Relaxed structures: HOF

Hydrostatic pressure was applied to HOF. The atoms and the lattice relaxed at each pressure.

HOF (P212121), relaxed in rVV10 (our DFT code) (doubtful: two programs disagree under rVV10):
{"group": "P2_12_12_1", "cell": {"a": 3.973, "b": 4.841, "c": 5.784}, "sites": [["F", "4a", 0.0798, 0.7518, 0.8454], ["H", "4a", 0.0273, 0.0934, 0.2163], ["O", "4a", 0.1454, 0.2711, 0.1763]]}

HOF (P212121), relaxed in r2SCAN+D3(BJ) (our DFT code) (doubtful: two programs disagree under rVV10):
{"group": "P2_12_12_1", "cell": {"a": 3.949, "b": 4.831, "c": 5.735}, "sites": [["F", "4a", 0.0825, 0.7545, 0.844], ["H", "4a", 0.0268, 0.0978, 0.2152], ["O", "4a", 0.148, 0.2721, 0.1783]]}

HOF (P212121), relaxed in vdW-DF-cx (SIESTA) (doubtful: it relaxed to a cell whose proportions differ from the given one's by over 8%):
{"group": "P2_12_12_1", "cell": {"a": 4.171, "b": 4.503, "c": 6.176}, "sites": [["F", "4a", 0.1099, 0.7493, 0.8547], ["H", "4a", 0.024, 0.0621, 0.2338], ["O", "4a", 0.1387, 0.2607, 0.1916]]}

HOF (P212121), at 1 GPa, relaxed in HSE06+D3 (VASP):
{"group": "P2_12_12_1", "cell": {"a": 4.024, "b": 4.777, "c": 5.815}, "sites": [["F", "4a", 0.0884, 0.7547, 0.8426], ["H", "4a", 0.0287, 0.0891, 0.2218], ["O", "4a", 0.1431, 0.2678, 0.1862]]}

HOF (P212121), at 1 GPa, relaxed in rVV10 (our DFT code):
{"group": "P2_12_12_1", "cell": {"a": 3.896, "b": 4.805, "c": 5.649}, "sites": [["F", "4a", 0.0724, 0.7518, 0.8453], ["H", "4a", 0.0262, 0.0931, 0.2137], ["O", "4a", 0.1472, 0.2717, 0.1723]]}

HOF (P212121), at 1 GPa, relaxed in r2SCAN+D3(BJ) (our DFT code):
{"group": "P2_12_12_1", "cell": {"a": 3.882, "b": 4.783, "c": 5.596}, "sites": [["F", "4a", 0.0757, 0.7545, 0.844], ["H", "4a", 0.0256, 0.0973, 0.2133], ["O", "4a", 0.1497, 0.2728, 0.1747]]}

HOF (P212121), at 2 GPa, relaxed in HSE06+D3 (VASP):
{"group": "P2_12_12_1", "cell": {"a": 3.956, "b": 4.738, "c": 5.675}, "sites": [["F", "4a", 0.0817, 0.755, 0.8426], ["H", "4a", 0.0274, 0.0892, 0.22], ["O", "4a", 0.1452, 0.2687, 0.1826]]}

HOF (P212121), at 2 GPa, relaxed in rVV10 (our DFT code):
{"group": "P2_12_12_1", "cell": {"a": 3.845, "b": 4.769, "c": 5.559}, "sites": [["F", "4a", 0.0676, 0.7516, 0.8457], ["H", "4a", 0.0256, 0.0918, 0.2126], ["O", "4a", 0.1483, 0.2716, 0.1697]]}

HOF (P212121), at 2 GPa, relaxed in r2SCAN+D3(BJ) (our DFT code):
{"group": "P2_12_12_1", "cell": {"a": 3.835, "b": 4.738, "c": 5.502}, "sites": [["F", "4a", 0.0709, 0.7542, 0.8442], ["H", "4a", 0.0248, 0.0959, 0.2127], ["O", "4a", 0.1507, 0.2728, 0.1723]]}

HOF (P212121), at 3 GPa, relaxed in HSE06+D3 (VASP):
{"group": "P2_12_12_1", "cell": {"a": 3.907, "b": 4.703, "c": 5.577}, "sites": [["F", "4a", 0.0768, 0.7552, 0.8426], ["H", "4a", 0.0266, 0.0884, 0.2189], ["O", "4a", 0.1465, 0.2688, 0.1801]]}

HOF (P212121), at 3 GPa, relaxed in rVV10 (our DFT code):
{"group": "P2_12_12_1", "cell": {"a": 3.806, "b": 4.734, "c": 5.491}, "sites": [["F", "4a", 0.0638, 0.7515, 0.8461], ["H", "4a", 0.0253, 0.0902, 0.2119], ["O", "4a", 0.1491, 0.2714, 0.1679]]}

HOF (P212121), at 3 GPa, relaxed in r2SCAN+D3(BJ) (our DFT code):
{"group": "P2_12_12_1", "cell": {"a": 3.799, "b": 4.698, "c": 5.434}, "sites": [["F", "4a", 0.0669, 0.754, 0.8446], ["H", "4a", 0.0252, 0.0933, 0.2125], ["O", "4a", 0.1517, 0.272, 0.1709]]}

HOF (P212121), at 4 GPa, relaxed in HSE06+D3 (VASP) (doubtful: two programs disagree under rVV10):
{"group": "P2_12_12_1", "cell": {"a": 3.868, "b": 4.669, "c": 5.499}, "sites": [["F", "4a", 0.0733, 0.7553, 0.8428], ["H", "4a", 0.0256, 0.0878, 0.2181], ["O", "4a", 0.1474, 0.2692, 0.1781]]}

HOF (P212121), at 4 GPa, relaxed in rVV10 (our DFT code) (doubtful: two programs disagree under rVV10):
{"group": "P2_12_12_1", "cell": {"a": 3.776, "b": 4.703, "c": 5.435}, "sites": [["F", "4a", 0.0608, 0.7515, 0.8465], ["H", "4a", 0.0251, 0.0885, 0.2115], ["O", "4a", 0.1496, 0.271, 0.1665]]}

HOF (P212121), at 4 GPa, relaxed in r2SCAN+D3(BJ) (our DFT code) (doubtful: two programs disagree under rVV10):
{"group": "P2_12_12_1", "cell": {"a": 3.769, "b": 4.663, "c": 5.376}, "sites": [["F", "4a", 0.0638, 0.7538, 0.8449], ["H", "4a", 0.025, 0.0915, 0.2124], ["O", "4a", 0.1522, 0.2716, 0.1696]]}

HOF (P212121), at 4 GPa, relaxed in vdW-DF-cx (SIESTA):
{"group": "P2_12_12_1", "cell": {"a": 3.835, "b": 4.498, "c": 5.507}, "sites": [["F", "4a", 0.0738, 0.7498, 0.85], ["H", "4a", 0.0211, 0.0655, 0.2261], ["O", "4a", 0.1422, 0.2636, 0.1748]]}
